Crystal record: NaLiCu2Se2 (P4mm)

The starting structure is that of NaCuTe (P4/nmm), with Te replaced by Se and half of the Na replaced by Li in one ordered arrangement.

Method
The geometry is from PBEsol (GPAW, 550 eV cutoff) under symmetry constraints. Values from the machine-learned potential PET-OMAD-S and PBE (VASP) follow a separate relaxation.

Computing times, on virtual CPUs of a shared server
Method | k-points | One run
PBEsol (GPAW) | 7×7×4 | 45 s on 2 CPUs
PBE (VASP) | 7×7×4 | not given
LAK (VASP) | 7×7×4 | not given
PET-OMAD-S | n/a | under 1 s on 1 CPU
One run is the wall time to compute the 6-atom cell from scratch, at fixed geometry with those k-points, plus any analysis of its bands, orbitals and charges, which differs between methods.

Structure
The crystal is tetragonal (P4mm). Its primitive cell in JSON:
{"lattice_angstrom": [[3.9243, 0.0, 0.0], [0.0, 3.9243, 0.0], [0.0, 0.0, 6.7486]], "species": ["Li", "Na", "Cu", "Cu", "Se", "Se"], "fractional": [[0.5, 0.5, 0.1916], [0.0, 0.0, 0.8414], [0.0, 0.5, 0.492], [0.5, 0.0, 0.492], [0.5, 0.5, 0.7231], [0.0, 0.0, 0.2599]]}

Stability
At 0 K, PBEsol finds no imaginary vibration at the zone centre.

Properties
Formation energy (eV/atom): PBEsol gives −0.618, PET-OMAD-S gives −0.615, PBE gives −0.621
Bulk modulus (GPa): PBEsol gives 38, PET-OMAD-S gives 34, PBE gives 30
Shear modulus (GPa): PBEsol gives 19, PET-OMAD-S gives 16, PBE gives 16